Relaxed structures from a DFT study of Mg on In's site in In2O3 (Ia-3); C2-symmetric In site

They can include metastable forms, forms that only their symmetry keeps from distorting, and reference structures, such as a clean host or a free molecule. Many lattices were held, and may come from another functional.

A supercell with the defect (31 In, 1 Mg and 48 O atoms, charge -1), relaxed in r2SCAN:
80
Lattice="0 0 -10.1756 0 10.1756 0 10.1756 0 0" pbc="T T T"
In 7.629 2.196 -10.173
In 2.556 2.869 -10.162
In 0.004 5.089 -10.171
In 5.083 5.092 -10.17
In 7.629 7.295 -10.168
In 0.033 0.002 -10.144
In 5.059 0.01 -10.146
In 2.561 8.011 -10.13
O 3.643 1.339 -9.185
O 6.507 3.741 -9.204
O 1.434 6.429 -9.207
O 8.748 8.838 -9.205
O 9.207 1.432 -8.83
O 0.97 3.659 -8.831
O 6.059 6.516 -8.825
O 4.114 8.776 -8.819
O 6.443 0.974 -8.749
O 3.743 4.127 -8.748
O 8.838 6.068 -8.746
O 1.371 9.227 -8.723
In 5.059 2.516 -7.968
In 0.034 7.663 -7.983
Mg 2.881 -0.001 -7.632
In 7.977 0 -7.632
In 2.197 5.088 -7.632
In 7.288 5.088 -7.631
In 0.035 2.513 -7.28
In 5.059 7.66 -7.296
O 1.372 0.948 -6.541
O 8.838 4.107 -6.518
O 3.744 6.049 -6.516
O 6.443 9.201 -6.514
O 4.116 1.401 -6.444
O 6.059 3.66 -6.438
O 0.971 6.516 -6.432
O 9.207 8.744 -6.434
O 8.749 1.338 -6.059
O 1.434 3.746 -6.056
O 6.507 6.435 -6.059
O 3.643 8.837 -6.079
In 2.562 2.164 -5.134
In 7.629 2.88 -5.096
In 0.004 5.087 -5.092
In 5.083 5.083 -5.094
In 2.556 7.307 -5.101
In 7.629 7.98 -5.09
In 0.034 10.173 -5.119
In 5.06 10.166 -5.118
O 6.509 1.339 -4.122
O 3.657 3.733 -4.125
O 8.75 6.432 -4.117
O 1.425 8.827 -4.107
O 0.975 1.427 -3.75
O 3.743 0.964 -3.657
O 9.203 3.662 -3.744
O 6.432 4.115 -3.663
O 1.347 6.062 -3.666
O 4.12 6.509 -3.739
O 6.054 8.751 -3.744
O 8.836 9.212 -3.671
In 5.08 2.535 -2.894
In 0.002 7.639 -2.885
In 2.197 0 -2.544
In 7.285 0 -2.544
In 2.888 5.088 -2.544
In 7.974 5.088 -2.544
In 0.002 2.537 -2.203
In 5.08 7.641 -2.193
O 8.836 0.964 -1.417
O 1.347 4.113 -1.422
O 6.433 6.061 -1.425
O 3.743 9.212 -1.43
O 6.055 1.425 -1.343
O 4.119 3.667 -1.348
O 9.204 6.514 -1.344
O 0.974 8.749 -1.338
O 1.425 1.348 -0.98
O 8.75 3.743 -0.971
O 3.658 6.443 -0.964
O 6.508 8.836 -0.965

A supercell with the defect (63 In, 1 Mg and 96 O atoms, charge -1), relaxed in r2SCAN:
160
Lattice="-10.1756 -10.1756 0 -10.1756 0 -10.1756 0 -10.1756 -10.1756" pbc="T T T"
O -11.606 -11.513 -19.38
O -14.291 -13.834 -19.006
O -16.606 -16.22 -18.922
In -13.063 -15.266 -17.81
In -12.373 -10.176 -17.807
In -15.26 -12.721 -17.46
In -10.141 -7.663 -17.458
O -16.608 -14.288 -16.688
O -13.921 -11.144 -16.689
O -8.807 -9.226 -16.714
O -16.238 -18.951 -16.617
O -14.293 -16.688 -16.613
O -11.15 -11.607 -16.608
O -18.916 -16.602 -16.233
O -13.837 -13.919 -16.231
O -11.607 -8.838 -16.235
In -12.726 -17.467 -15.266
In -15.268 -15.272 -15.266
In -10.173 -15.259 -15.263
In -17.806 -13.066 -15.262
In -12.714 -12.371 -15.263
In -15.261 -10.175 -15.26
In -10.142 -10.176 -15.294
In -7.615 -8.011 -15.31
In -10.173 -5.094 -15.268
O -13.841 -19.013 -14.3
O -16.695 -16.616 -14.299
O -11.603 -13.92 -14.29
O -8.751 -11.523 -14.28
O -13.838 -8.83 -14.29
O -11.146 -16.691 -13.92
O -16.232 -13.838 -13.918
O -14.292 -11.603 -13.918
O -9.199 -8.747 -13.921
O -11.147 -6.514 -13.919
O -13.92 -16.236 -13.836
O -19.008 -14.294 -13.838
O -8.828 -14.288 -13.841
O -11.515 -11.138 -13.844
O -6.43 -9.213 -13.829
In -15.272 -17.816 -13.074
In -10.176 -12.715 -13.065
In -17.461 -15.263 -12.72
In -12.377 -15.263 -12.72
In -13.064 -10.179 -12.713
In -7.977 -10.171 -12.722
In -2.888 -10.172 -12.726
In -12.375 -5.088 -12.72
In -10.176 -17.812 -12.374
In -15.272 -12.711 -12.366
In -5.086 -12.719 -12.38
In -10.172 -7.633 -12.381
O -11.515 -19.389 -11.595
O -8.828 -16.239 -11.599
O -13.921 -14.29 -11.603
O -16.605 -11.139 -11.61
O -6.434 -11.147 -11.598
O -11.519 -9.203 -11.599
O -8.832 -6.057 -11.601
O -11.146 -13.837 -11.519
O -19.375 -11.604 -11.518
O -9.206 -11.6 -11.515
O -14.296 -8.752 -11.517
O -4.117 -8.748 -11.522
O -6.056 -6.513 -11.521
O -11.148 -3.663 -11.52
O -11.603 -16.608 -11.149
O -16.696 -13.911 -11.14
O -6.512 -13.917 -11.145
O -13.841 -11.514 -11.139
O -3.662 -11.521 -11.149
O -8.748 -8.83 -11.143
O -11.599 -6.432 -11.145
In -7.619 -17.485 -10.16
In -10.173 -15.268 -10.176
In -12.726 -13.06 -10.173
In -7.63 -12.375 -10.176
In -10.175 -10.173 -10.175
In -5.086 -10.176 -10.179
In -12.726 -7.975 -10.173
In -2.539 -7.98 -10.176
In -7.631 -7.285 -10.177
In -15.263 -5.091 -10.172
In -10.173 -5.082 -10.171
In -5.092 -5.08 -10.173
In -12.715 -2.884 -10.17
In -17.791 -12.341 -10.129
In -20.317 -10.175 -10.145
In -15.293 -10.165 -10.143
O -8.75 -13.916 -9.206
O -11.597 -11.52 -9.205
O -16.708 -8.836 -9.182
O -6.514 -8.833 -9.207
O -13.843 -6.434 -9.201
O -3.661 -6.432 -9.208
O -8.74 -3.749 -9.206
O -9.205 -16.69 -8.833
O -11.519 -14.292 -8.751
O -14.293 -13.839 -8.826
O -16.237 -11.576 -8.822
O -6.056 -11.602 -8.829
O -11.14 -8.749 -8.83
O -0.974 -8.744 -8.831
O -9.203 -6.516 -8.83
O -6.433 -6.063 -8.751
O -8.828 -11.145 -8.748
O -13.905 -9.199 -8.749
O -3.746 -9.207 -8.75
O -11.513 -4.109 -8.744
O -8.807 -0.95 -8.724
In -10.175 -12.72 -7.977
In -15.294 -7.661 -7.964
In -5.085 -7.631 -7.979
In -10.141 -2.512 -7.981
In -7.976 -15.267 -7.632
Mg -17.472 -10.175 -7.632
In -12.376 -10.176 -7.632
In -7.284 -10.176 -7.632
In -7.976 -5.085 -7.631
In -2.887 -5.085 -7.629
In -10.175 -7.631 -7.286
In -5.119 -2.515 -7.299
O -13.905 -11.152 -6.514
O -8.828 -9.206 -6.515
O -11.519 -6.06 -6.512
O -1.337 -6.067 -6.52
O -6.43 -4.131 -6.517
O -9.204 -13.835 -6.433
O -11.14 -11.602 -6.433
O -6.056 -8.749 -6.434
O -4.115 -6.517 -6.433
O -9.206 -3.661 -6.43
O -6.513 -11.519 -6.056
O -11.597 -8.831 -6.058
O -8.75 -6.434 -6.058
O -3.668 -3.742 -6.063
O -6.532 -1.34 -6.081
In -12.726 -12.377 -5.091
In -10.175 -10.178 -5.089
In -7.631 -7.976 -5.087
In -2.539 -7.292 -5.094
In -5.087 -5.084 -5.092
In -7.62 -2.866 -5.103
In -5.117 -0.01 -5.12
O -8.748 -11.521 -4.12
O -6.511 -6.435 -4.118
O -1.424 -3.744 -4.119
O -11.519 -11.149 -3.664
O -6.434 -9.205 -3.665
O -9.206 -8.751 -3.748
O -3.741 -6.059 -3.665
O -6.058 -3.666 -3.741
O -4.12 -1.423 -3.746
In -10.172 -12.718 -2.882
In -5.086 -7.632 -2.884
In -7.977 -10.18 -2.541
In -7.289 -5.088 -2.544
O -3.741 -4.117 -1.423
O -6.057 -6.51 -1.347
O -8.751 -8.828 -0.984

A supercell with the defect (31 In, 1 Mg and 48 O atoms, charge -1), relaxed in HSE06:
80
Lattice="0 0 -10.1514 0 10.1514 0 10.1514 0 0" pbc="T T T"
In 0.033 0.001 -10.122
In 5.049 0.008 -10.122
In 7.612 2.189 -10.149
In 2.551 2.864 -10.139
In 0.005 5.077 -10.147
In 5.072 5.08 -10.145
In 7.612 7.276 -10.144
In 2.555 7.992 -10.107
O 3.644 1.342 -9.17
O 6.492 3.731 -9.18
O 1.43 6.414 -9.183
O 8.728 8.815 -9.181
O 9.185 1.427 -8.809
O 0.971 3.652 -8.81
O 6.048 6.499 -8.804
O 4.107 8.75 -8.802
O 6.43 0.973 -8.73
O 3.734 4.117 -8.729
O 8.817 6.054 -8.727
O 1.364 9.199 -8.709
In 5.049 2.51 -7.951
In 0.034 7.644 -7.965
Mg 2.876 0 -7.614
In 7.96 0 -7.614
In 2.192 5.076 -7.614
In 7.27 5.076 -7.613
In 0.034 2.508 -7.262
In 5.049 7.641 -7.276
O 1.365 0.952 -6.519
O 8.817 4.098 -6.5
O 3.735 6.035 -6.499
O 6.43 9.178 -6.497
O 4.108 1.402 -6.425
O 6.048 3.653 -6.423
O 0.971 6.499 -6.417
O 9.185 8.725 -6.419
O 3.643 8.809 -6.058
O 8.729 1.337 -6.046
O 1.43 3.737 -6.044
O 6.493 6.42 -6.046
In 2.555 2.159 -5.12
In 7.612 2.875 -5.083
In 0.005 5.075 -5.08
In 5.072 5.071 -5.082
In 2.551 7.288 -5.088
In 7.612 7.962 -5.078
In 0.033 10.15 -5.106
In 5.049 10.143 -5.105
O 6.493 1.338 -4.11
O 3.651 3.724 -4.113
O 8.731 6.418 -4.106
O 1.421 8.806 -4.097
O 0.974 1.422 -3.739
O 9.181 3.654 -3.734
O 6.419 4.104 -3.656
O 1.345 6.049 -3.658
O 4.109 6.492 -3.729
O 6.043 8.731 -3.734
O 8.814 9.187 -3.663
O 3.734 0.964 -3.649
In 5.069 2.529 -2.888
In 0.003 7.62 -2.88
In 2.192 0 -2.538
In 7.267 0 -2.538
In 2.884 5.076 -2.538
In 7.958 5.076 -2.538
In 0.003 2.531 -2.196
In 5.069 7.623 -2.187
O 8.814 0.964 -1.413
O 1.345 4.102 -1.418
O 6.42 6.047 -1.42
O 3.734 9.188 -1.427
O 6.044 1.42 -1.341
O 4.109 3.66 -1.347
O 9.181 6.497 -1.342
O 0.974 8.729 -1.337
O 1.421 1.345 -0.978
O 8.731 3.734 -0.97
O 3.652 6.428 -0.963
O 6.493 8.813 -0.966

A supercell with the defect (31 In, 1 Mg and 48 O atoms, charge -1), relaxed in PBEsol:
80
Lattice="0 0 -10.1698 0 10.1698 0 10.1698 0 0" pbc="T T T"
In 7.626 2.193 -10.167
In 2.557 2.869 -10.157
In 0.006 5.085 -10.165
In 5.082 5.089 -10.164
In 7.626 7.288 -10.163
In 0.033 0 -10.139
In 5.058 0.009 -10.141
In 2.56 8.007 -10.125
O 3.642 1.338 -9.178
O 6.503 3.738 -9.196
O 1.433 6.425 -9.201
O 8.744 8.832 -9.199
O 9.202 1.429 -8.824
O 0.972 3.657 -8.826
O 6.059 6.51 -8.821
O 4.11 8.774 -8.812
O 6.439 0.975 -8.745
O 3.742 4.124 -8.744
O 8.834 6.065 -8.743
O 1.369 9.221 -8.72
In 5.058 2.516 -7.965
In 0.035 7.658 -7.982
Mg 2.884 0 -7.628
In 7.975 0 -7.627
In 2.195 5.085 -7.627
In 7.284 5.085 -7.627
In 0.035 2.512 -7.273
In 5.058 7.654 -7.29
O 1.371 0.949 -6.535
O 8.834 4.104 -6.512
O 3.743 6.046 -6.511
O 6.44 9.195 -6.508
O 4.111 1.397 -6.442
O 6.058 3.659 -6.434
O 0.973 6.511 -6.429
O 9.201 8.741 -6.431
O 8.745 1.338 -6.056
O 1.434 3.744 -6.053
O 6.504 6.432 -6.058
O 3.642 8.832 -6.077
In 0.033 -0.001 -5.116
In 2.561 2.162 -5.129
In 7.626 2.881 -5.092
In 0.006 5.085 -5.09
In 5.082 5.081 -5.091
In 2.557 7.301 -5.098
In 7.626 7.978 -5.088
In 5.058 10.16 -5.114
O 6.504 1.339 -4.118
O 3.658 3.731 -4.121
O 8.747 6.429 -4.114
O 1.423 8.823 -4.105
O 3.741 0.965 -3.657
O 0.977 1.425 -3.747
O 9.198 3.662 -3.741
O 6.43 4.112 -3.662
O 1.348 6.061 -3.665
O 4.118 6.504 -3.737
O 6.053 8.747 -3.742
O 8.831 9.206 -3.67
In 5.079 2.534 -2.894
In 0.003 7.634 -2.886
In 2.195 0 -2.542
In 7.28 0 -2.542
In 2.889 5.085 -2.543
In 7.974 5.085 -2.543
In 0.003 2.535 -2.199
In 5.079 7.636 -2.19
O 8.832 0.964 -1.414
O 1.348 4.109 -1.419
O 6.431 6.058 -1.423
O 3.741 9.205 -1.428
O 6.054 1.422 -1.342
O 4.117 3.666 -1.348
O 9.199 6.509 -1.344
O 0.976 8.744 -1.338
O 1.423 1.347 -0.979
O 8.748 3.741 -0.972
O 3.659 6.439 -0.964
O 6.504 8.831 -0.966
